Crystal record: KNbS3 (Amm2)

This crystal was modelled from KNbO3 (Amm2) by replacing O by S.

Structure relaxed by PBEsol in the program ABINIT. Also run on that structure: the hybrid HSE06 (VASP), r2SCAN (Quantum ESPRESSO) and the hybrid B3PW91 (VASP).

Computing times, on virtual CPUs of a shared Intel Xeon server
Method | k-points | One run
PBEsol (ABINIT) | 5×5×5 | 2.1 min on 6 CPUs
r2SCAN (Quantum ESPRESSO) | 5×5×5 | not given
B3PW91 (VASP) | 3×3×3 | not given
HSE06 (VASP) | 3×3×3 | not given
RPA@r2SCAN (VASP) | n/a | not given
One run is the wall time to compute the 5-atom cell from scratch, at fixed geometry with those k-points, plus any analysis of its bands, orbitals and charges, which differs between methods. The RPA's time for a cell covers about twenty starts of its program, on the primitive cell and several k-meshes, which count as one run.

The B3PW91 k-mesh misses a band edge, which was reached by a step of 0.59 eV along the PBEsol bands. The formation energy's elemental references include the S8 molecule. B3PW91 is Becke's global hybrid of three parameters, with PW91 correlation.

{"space_group": "Amm2 (No. 38)", "abc_angstrom": [4.632, 6.913, 7.191], "angles": [90, 90, 90], "sites": [["S", "2a", 0, 0, 0.4474], ["S", "4e", 0.5, 0.2482, 0.2433], ["K", "2a", 0, 0, 0.9947], ["Nb", "2b", 0.5, 0, 0.5485]]}

Nb has 6 S at 2.23 to 2.79 Å.

Property | Method and value
Band gap (eV) | PBEsol gives 0.00, HSE06 gives 0.50, r2SCAN gives 0.16, B3PW91 gives 0.96
Formation energy (eV/atom) | PBEsol gives −1.018
Volume per atom (Å³) | PBEsol gives 23.02

It has no band gap in PBEsol. The machine-learned potential MACE-MPA-0 has no result, as it relaxes the crystal to another structure.

At 0 K, PBEsol in the program VASP finds no imaginary vibration at the zone centre. The RPA's numerical error is about 5 meV per atom in a crystal with a clear gap and 15 in one without, or at times three times that, so it doesn't resolve smaller differences. In RPA@r2SCAN (VASP), at the PBEsol geometry and so with some strain energy, this crystal's formation energy from the elements is −1.185 eV/atom.